Relaxed structures: InSb

In InSb, every In atom was replaced by Al, Ga or Sn. Each began in the structure of InSb, and the atoms and the lattice relaxed within its symmetry.

InSb (P-6m2), unstable to distortion according to a learned potential, relaxed in PBE (VASP):
{"group": "P-6m2", "cell": {"a": 3.395, "c": 5.549}, "sites": [["In", "1a", 0, 0, 0], ["Sb", "1d", "1/3", "2/3", 0.5]]}

AlSb (P-6m2), unstable to distortion according to a learned potential, relaxed in PBE (VASP):
{"group": "P-6m2", "cell": {"a": 3.254, "c": 5.006}, "sites": [["Al", "1a", 0, 0, 0], ["Sb", "1d", "1/3", "2/3", 0.5]]}

GaSb (P-6m2), unstable to distortion according to a learned potential, relaxed in PBE (VASP):
{"group": "P-6m2", "cell": {"a": 3.323, "c": 5.06}, "sites": [["Ga", "1a", 0, 0, 0], ["Sb", "1d", "1/3", "2/3", 0.5]]}

SnSb (P-6m2), unstable to distortion according to a learned potential, relaxed in PBE (VASP):
{"group": "P-6m2", "cell": {"a": 3.359, "c": 5.666}, "sites": [["Sb", "1d", "1/3", "2/3", 0.5], ["Sn", "1a", 0, 0, 0]]}

AlSb (P-6m2), held on the lattice of InSb, relaxed in PBE (VASP):
{"group": "P-6m2", "cell": {"a": 3.395, "c": 5.549}, "sites": [["Al", "1a", 0, 0, 0], ["Sb", "1d", "1/3", "2/3", 0.5]]}
